Relaxed structures: PtGe

Films of PtGe with (010) faces were cut to different thicknesses. Each has the bulk's composition, and bare surfaces. The in-plane lattice was held at the bulk's, and all atoms relaxed.

The (010) surface of PtGe (Pnma), 9.2 Å film, relaxed in PBEsol:
20
Lattice="6.0912 0 0 0 5.7402 0 0 0 20.3919" pbc="T T F"
Ge 5.655 1.827 6.428
Ge 3.482 4.697 6.428
Pt 1.848 2.822 6.713
Pt 1.198 5.692 6.713
Pt 4.863 0.018 8.325
Pt 4.274 2.888 8.325
Ge 2.546 1.093 8.363
Ge 0.5 3.963 8.363
Ge 5.554 1.785 10.196
Pt 1.871 2.85 10.196
Ge 3.583 4.655 10.196
Pt 1.175 5.72 10.196
Ge 2.546 1.093 12.029
Ge 0.5 3.963 12.029
Pt 4.863 0.018 12.067
Pt 4.274 2.888 12.067
Pt 1.848 2.822 13.679
Pt 1.198 5.692 13.679
Ge 5.655 1.827 13.964
Ge 3.482 4.697 13.964
